NiPt5GeSi5 (Pm)

NiPt5GeSi5 was modelled from Ni6GeSi5 (Pm; itself made from NiSi by substitution) by replacing 83.3% of the Ni by Pt in an ordered pattern.

We optimised the atoms and lattice with plane-wave PBE, keeping the symmetry. For comparison we relaxed it with the machine-learned potential SevenNet-0.

Computing times, on virtual CPUs of a shared Intel Xeon (Granite Rapids) server
Method | k-points | One run
PBE | 6×10×4 | 3.3 min on 2 CPUs
r2SCAN | 6×10×4 | 5.8 min on 1 CPU
SevenNet-0 | n/a | under 1 s on 1 CPU
One run is the wall time to compute the 12-atom cell from scratch, at fixed geometry with those k-points, plus any analysis of its bands, orbitals and charges, which differs between methods.

The density of states is a broadened average over interpolated bands, and can be 20% or more from the value at the Fermi level itself. The properties listed below are for a state with no moment on Ni.

data_NiPt5GeSi5
_symmetry_space_group_name_H-M 'Pm'
_symmetry_Int_Tables_number 6
_cell_length_a 6.023
_cell_length_b 3.463
_cell_length_c 8.421
_cell_angle_alpha 90
_cell_angle_beta 91.79
_cell_angle_gamma 90
loop_
_atom_site_label
_atom_site_fract_x
_atom_site_fract_y
_atom_site_fract_z
Si1 0.6218 0.5 0.4552
Si2 0.2226 0 0.3927
Si3 0.9359 0.5 0.7666
Si4 0.5644 0 0.7147
Si5 0.2821 0.5 0.1116
Pt1 0.5502 0 0.2352
Pt2 0.9601 0.5 0.2923
Ni1 0.8817 0 0.5609
Pt3 0.2754 0.5 0.6018
Pt4 0.2121 0 0.88
Pt5 0.6057 0.5 0.9336
Ge1 0.8879 0 0.0555

Method | Formation energy (eV/atom) | Volume per atom (Å³) | Bulk modulus (GPa) | Density of states within 0.4 eV of E_F (states/eV per atom)
PBE | −0.521 | 14.63 | n/a | 0.23
SevenNet-0 | −0.515 | 14.72 | 123 | n/a

It has no band gap in PBE.

At 0 K, SevenNet-0 finds it unstable, with imaginary vibration in a supercell of 24 atoms (down to 46i cm⁻¹). Its PBE energy of mixing from Ni6GeSi5 and Pt6GeSi5 in the Pm structure is +18 meV/atom.